Relaxed structures: IrMnO4

One point defect at a time was put into IrMnO4: Ir-on-Mn antisite; O interstitial. The perfect cell has 24 atoms. Its lattice was held, and the atoms relaxed.

IrMnO4 (I41md), spin-polarized, relaxed in r2SCAN:
{"group": "I4_1md", "cell": {"a": 6.302, "c": 6.006}, "sites": [["Ir", "4a", 0, 0, 0.9909], ["Mn", "4a", 0, 0, 0.4928], ["O", "8b", 0, 0.1941, 0.2489], ["O", "8b", 0, 0.1969, 0.7293]]}

IrMnO4 (I41md), spin-polarized, relaxed in PBEsol:
{"group": "I4_1md", "cell": {"a": 6.278, "c": 5.97}, "sites": [["Ir", "4a", 0, 0, 0.9901], ["Mn", "4a", 0, 0, 0.4931], ["O", "8b", 0, 0.1932, 0.2487], ["O", "8b", 0, 0.1967, 0.7297]]}

IrMnO4 (I41md), spin-polarized, relaxed in r2SCAN+rVV10:
{"group": "I4_1md", "cell": {"a": 6.283, "c": 6.0}, "sites": [["Ir", "4a", 0, 0, 0.9908], ["Mn", "4a", 0, 0, 0.4928], ["O", "8b", 0, 0.1939, 0.249], ["O", "8b", 0, 0.1971, 0.7292]]}

A neutral Ir-on-Mn antisite in IrMnO4 (I41md), 24-atom cell, spin-polarized, relaxed in r2SCAN:
24
Lattice="0 0 6.0064 -6.3022 0 0 0 -6.3021 0" pbc="T T T"
O -3.151 -4.37 0.001
O -3.151 -1.932 0.001
O -5.055 -3.151 1.37
O -1.247 -3.151 1.37
Ir 0 0 1.443
Mn -3.151 -3.151 1.461
O -4.369 0 1.502
O -1.933 0 1.502
O 0 -5.055 2.936
O -3.151 -4.393 2.883
Ir 0 -3.151 2.926
O -3.151 -1.909 2.883
O 0 -1.247 2.936
Mn -3.151 0 2.94
O -4.356 0 4.395
O -1.946 0 4.395
Ir 0 0 4.436
O -5.087 -3.151 4.495
Ir -3.151 -3.151 4.454
O -1.215 -3.151 4.495
O 0 -5.041 5.945
O 0 -1.261 5.945
Mn 0 -3.151 5.965
Ir -3.151 0 5.966

A neutral Ir-on-Mn antisite in IrMnO4 (I41md), 24-atom cell, spin-polarized, relaxed in PBEsol:
24
Lattice="0 0 5.9697 -6.2781 0 0 0 -6.2781 0" pbc="T T T"
O -5.035 -3.139 1.364
O -1.243 -3.139 1.364
Ir 0 0 1.431
Mn -3.139 -3.139 1.455
O -4.353 0 1.493
O -1.925 0 1.493
O 0 -5.037 2.919
O -3.139 -4.376 2.866
Ir 0 -3.139 2.906
O -3.139 -1.902 2.866
O 0 -1.241 2.919
Mn -3.139 0 2.919
Ir -3.139 -3.139 4.422
O -4.339 0 4.367
O -1.939 0 4.367
Ir 0 0 4.413
O -5.074 -3.139 4.468
O -1.204 -3.139 4.468
O 0 -5.02 5.909
Mn 0 -3.139 5.932
O 0 -1.258 5.909
Ir -3.139 0 5.928
O -3.139 -4.347 5.969
O -3.139 -1.931 5.969

A neutral Ir-on-Mn antisite in IrMnO4 (I41md), 24-atom cell, spin-polarized, relaxed in r2SCAN+rVV10:
24
Lattice="0 0 5.9998 -6.2828 0 0 0 -6.2829 0" pbc="T T T"
O -3.141 -4.356 0.002
O -3.141 -1.927 0.002
O -5.038 -3.141 1.367
O -1.245 -3.141 1.367
Ir 0 0 1.442
Mn -3.141 -3.141 1.459
O -4.354 0 1.501
O -1.928 0 1.501
O 0 -5.039 2.933
O -3.141 -4.381 2.879
Ir 0 -3.141 2.923
O -3.141 -1.902 2.879
O 0 -1.244 2.933
Mn -3.141 0 2.937
Ir -3.141 -3.141 4.449
O -4.342 0 4.389
O -1.941 0 4.389
Ir 0 0 4.431
O -5.072 -3.141 4.491
O -1.21 -3.141 4.491
O 0 -5.024 5.938
O 0 -1.259 5.938
Mn 0 -3.141 5.958
Ir -3.141 0 5.96

A neutral O interstitial in IrMnO4 (I41md), 24-atom cell, spin-polarized, relaxed in r2SCAN:
25
Lattice="0 0 6.0064 -6.3022 0 0 0 -6.3021 0" pbc="T T T"
Mn -6.248 -3.011 0.005
O -5.939 -4.891 0.198
Mn -3.139 -3.191 1.445
O -1.239 -3.166 1.363
O -5.031 -3.076 1.415
Ir -6.262 -0.036 1.491
O -4.351 -0.038 1.491
O -1.92 -0.031 1.479
O -3.138 -4.435 2.862
Ir -0.013 -3.22 2.944
O -3.178 -1.961 2.855
O -0.005 -1.345 2.927
Mn -3.172 -0.065 2.925
O -0.002 -5.145 2.994
O -1.98 -0.239 4.294
Mn -0.074 -0.145 4.337
Ir -3.15 -3.177 4.434
O -4.433 -0.05 4.353
O -5.091 -3.165 4.503
O -1.24 -3.048 4.469
O -0.705 -5.144 5.354
O -6.298 -1.194 5.889
Ir -3.167 -0.047 5.919
O -3.167 -4.41 5.965
O -3.169 -1.97 5.995

A neutral O interstitial in IrMnO4 (I41md), 24-atom cell, spin-polarized, relaxed in PBEsol:
25
Lattice="0 0 5.9697 -6.2781 0 0 0 -6.2781 0" pbc="T T T"
Mn -6.223 -2.989 0.015
O -5.927 -4.865 0.194
Mn -3.126 -3.182 1.439
O -5.007 -3.074 1.409
O -1.236 -3.141 1.361
Ir -6.24 -0.031 1.478
O -4.327 -0.036 1.477
O -1.923 -0.033 1.469
O -3.123 -4.419 2.849
O -3.168 -1.955 2.842
Ir -0.011 -3.208 2.923
O -6.27 -1.336 2.908
Mn -3.163 -0.066 2.907
O -0.003 -5.123 2.978
O -1.972 -0.242 4.269
Mn -0.072 -0.151 4.307
O -4.415 -0.051 4.326
Ir -3.138 -3.169 4.404
O -1.226 -3.039 4.446
O -5.077 -3.148 4.476
O -0.715 -5.133 5.317
O -3.151 -4.394 5.927
O -6.273 -1.178 5.854
Ir -3.154 -0.051 5.876
O -3.157 -1.972 5.958

A neutral O interstitial in IrMnO4 (I41md), 24-atom cell, spin-polarized, relaxed in r2SCAN+rVV10:
25
Lattice="0 0 5.9998 -6.2828 0 0 0 -6.2829 0" pbc="T T T"
Mn -6.231 -3.004 0.002
O -5.912 -4.878 0.196
Mn -3.13 -3.183 1.443
O -1.237 -3.157 1.36
O -5.015 -3.062 1.411
Ir -6.243 -0.036 1.489
O -4.336 -0.038 1.49
O -1.915 -0.032 1.477
O -3.126 -4.424 2.859
Ir -0.014 -3.211 2.94
O -3.169 -1.955 2.851
O -0.005 -1.339 2.925
Mn -3.162 -0.065 2.922
O -0.003 -5.13 2.993
O -1.973 -0.242 4.291
Mn -0.074 -0.144 4.334
O -4.421 -0.046 4.348
Ir -3.14 -3.169 4.429
O -5.078 -3.157 4.498
O -1.234 -3.034 4.465
O -0.707 -5.125 5.352
O -6.277 -1.19 5.882
Ir -3.157 -0.048 5.912
O -3.158 -4.397 5.96
O -3.159 -1.966 5.989
